Relaxed structures: LaPd4Hg

In LaPd4Hg, a fraction x of the Pd atoms was replaced by Rh. Every composition used one cell of 6 atoms with 4 of these sites, and the atoms and the lattice relaxed.

LaPd4Hg (F-43m), relaxed in r2SCAN (VASP):
{"group": "F-43m", "cell": {"a": 7.67}, "sites": [["Hg", "4c", 0.25, 0.25, 0.25], ["La", "4a", 0, 0, 0], ["Pd", "16e", 0.1245, 0.1245, 0.6245]]}

LaPd4Hg (F-43m), relaxed in PBEsol (Quantum ESPRESSO):
{"group": "F-43m", "cell": {"a": 7.585}, "sites": [["Hg", "4c", 0.25, 0.25, 0.25], ["La", "4a", 0, 0, 0], ["Pd", "16e", 0.1245, 0.1245, 0.6245]]}

LaPd4Hg (F-43m), relaxed in BEEF-vdW (VASP):
{"group": "F-43m", "cell": {"a": 7.793}, "sites": [["Hg", "4c", 0.25, 0.25, 0.25], ["La", "4a", 0, 0, 0], ["Pd", "16e", 0.1246, 0.1246, 0.6246]]}

LaPd4Hg (F-43m), relaxed in revTPSS (VASP):
{"group": "F-43m", "cell": {"a": 7.596}, "sites": [["Hg", "4c", 0.25, 0.25, 0.25], ["La", "4a", 0, 0, 0], ["Pd", "16e", 0.1244, 0.1244, 0.6244]]}

LaPd3RhHg (R3m), relaxed in PBEsol (Quantum ESPRESSO):
{"group": "R3m", "cell": {"a": 5.325, "c": 13.167}, "sites": [["Hg", "3a", 0, 0, 0.2505], ["La", "3a", 0, 0, 0.9992], ["Pd", "9b", 0.0014, 0.5007, 0.1254], ["Rh", "3a", 0, 0, 0.6242]]}

LaPd3RhHg (R3m), relaxed in BEEF-vdW (VASP):
{"group": "R3m", "cell": {"a": 5.469, "c": 13.487}, "sites": [["Hg", "3a", 0, 0, 0.2504], ["La", "3a", 0, 0, 0.999], ["Pd", "9b", 0.0011, 0.5006, 0.1253], ["Rh", "3a", 0, 0, 0.6245]]}

LaPd3RhHg (R3m), relaxed in revTPSS (VASP):
{"group": "R3m", "cell": {"a": 5.334, "c": 13.175}, "sites": [["Hg", "3a", 0, 0, 0.2505], ["La", "3a", 0, 0, 0.9993], ["Pd", "9b", 0.0015, 0.5008, 0.1254], ["Rh", "3a", 0, 0, 0.6242]]}

LaPd2Rh2Hg (Imm2), relaxed in PBEsol (Quantum ESPRESSO):
{"group": "Imm2", "cell": {"a": 5.246, "b": 5.328, "c": 7.639}, "sites": [["Hg", "2b", 0, 0.5, 0.2456], ["La", "2a", 0, 0, 0.9998], ["Pd", "4d", 0, 0.2482, 0.6263], ["Rh", "4c", 0.2475, 0, 0.376]]}

LaPd2Rh2Hg (Imm2), relaxed in BEEF-vdW (VASP):
{"group": "Imm2", "cell": {"a": 5.383, "b": 5.462, "c": 7.812}, "sites": [["Hg", "2b", 0, 0.5, 0.247], ["La", "2a", 0, 0, 0.0004], ["Pd", "4d", 0, 0.2485, 0.6256], ["Rh", "4c", 0.2482, 0, 0.3757]]}

LaPd2Rh2Hg (Imm2), relaxed in revTPSS (VASP):
{"group": "Imm2", "cell": {"a": 5.271, "b": 5.332, "c": 7.621}, "sites": [["Hg", "2b", 0, 0.5, 0.2468], ["La", "2a", 0, 0, 0], ["Pd", "4d", 0, 0.2482, 0.6257], ["Rh", "4c", 0.2476, 0, 0.376]]}

LaPdRh3Hg (R3m), relaxed in PBEsol (Quantum ESPRESSO):
{"group": "R3m", "cell": {"a": 5.289, "c": 13.075}, "sites": [["Hg", "3a", 0, 0, 0.2477], ["La", "3a", 0, 0, 0.0002], ["Pd", "3a", 0, 0, 0.6249], ["Rh", "9b", 0.0017, 0.5009, 0.1257]]}

LaPdRh3Hg (R3m), relaxed in BEEF-vdW (VASP):
{"group": "R3m", "cell": {"a": 5.412, "c": 13.39}, "sites": [["Hg", "3a", 0, 0, 0.2482], ["La", "3a", 0, 0, 0.0005], ["Pd", "3a", 0, 0, 0.6247], ["Rh", "9b", 0.0014, 0.5007, 0.1255]]}

LaPdRh3Hg (R3m), relaxed in revTPSS (VASP):
{"group": "R3m", "cell": {"a": 5.297, "c": 13.077}, "sites": [["Hg", "3a", 0, 0, 0.2482], ["La", "3a", 0, 0, 0.0002], ["Pd", "3a", 0, 0, 0.6247], ["Rh", "9b", 0.0019, 0.501, 0.1256]]}

LaRh4Hg (F-43m), relaxed in PBEsol (Quantum ESPRESSO):
{"group": "F-43m", "cell": {"a": 7.478}, "sites": [["Hg", "4c", 0.25, 0.25, 0.25], ["La", "4a", 0, 0, 0], ["Rh", "16e", 0.1243, 0.1243, 0.6243]]}

LaRh4Hg (F-43m), relaxed in BEEF-vdW (VASP):
{"group": "F-43m", "cell": {"a": 7.644}, "sites": [["Hg", "4c", 0.25, 0.25, 0.25], ["La", "4a", 0, 0, 0], ["Rh", "16e", 0.1244, 0.1244, 0.6244]]}

LaRh4Hg (F-43m), relaxed in revTPSS (VASP):
{"group": "F-43m", "cell": {"a": 7.485}, "sites": [["Hg", "4c", 0.25, 0.25, 0.25], ["La", "4a", 0, 0, 0], ["Rh", "16e", 0.1243, 0.1243, 0.6243]]}
